Computed properties of TiPt2S2Se4 (P-3m1)

The starting structure is that of PtSe2 (P-3m1), with 1/3 of the Se replaced by S and 1/3 of the Pt replaced by Ti in one ordered arrangement.

The geometry is from r2SCAN+D3(BJ) (VASP, 450 eV cutoff) under symmetry constraints. Values from rev-vdW-DF2 (VASP) follow a separate relaxation.

Computing times, on virtual CPUs of a shared Intel Xeon server
Method | k-points | One run
r2SCAN+D3(BJ) (VASP) | 10×10×2 | not given
r2SCAN+D3(BJ) (GPAW) | 10×10×2 | 8.5 min on 8 CPUs
rev-vdW-DF2 (VASP) | 10×10×2 | not given
LAK (VASP) | 10×10×2 | not given
One run is the wall time to compute the 9-atom cell from scratch, at fixed geometry with those k-points, plus any analysis of its bands, orbitals and charges, which differs between methods.

The formation energy's elemental references include the S8 molecule. The density of states is a broadened average over interpolated bands, and can be 20% or more from the value at the Fermi level itself.

The crystal is trigonal, P-3m1 (No. 164), with a = 3.630 Å, c = 16.453 Å. Its sites are S 2d (1/3, 2/3, 0.0800); Ti 1a (0, 0, 0); Se 2d (2/3, 1/3, 0.2521), 2d (1/3, 2/3, 0.4162); Pt 2c (0, 0, 0.3345).

Formation energy (eV/atom): r2SCAN+D3(BJ) gives −0.789, rev-vdW-DF2 gives −0.699
Volume per atom (Å³): r2SCAN+D3(BJ) gives 20.86, rev-vdW-DF2 gives 20.60
Density of states at E_F (states/eV per atom): r2SCAN+D3(BJ) gives 0.25, rev-vdW-DF2 gives 0.36

It has no band gap in r2SCAN+D3(BJ), and the states at the Fermi level are mainly Ti d. The tight-binding model GFN1-xTB disagrees on the density of states at E_F, giving 1.20 states/eV per atom.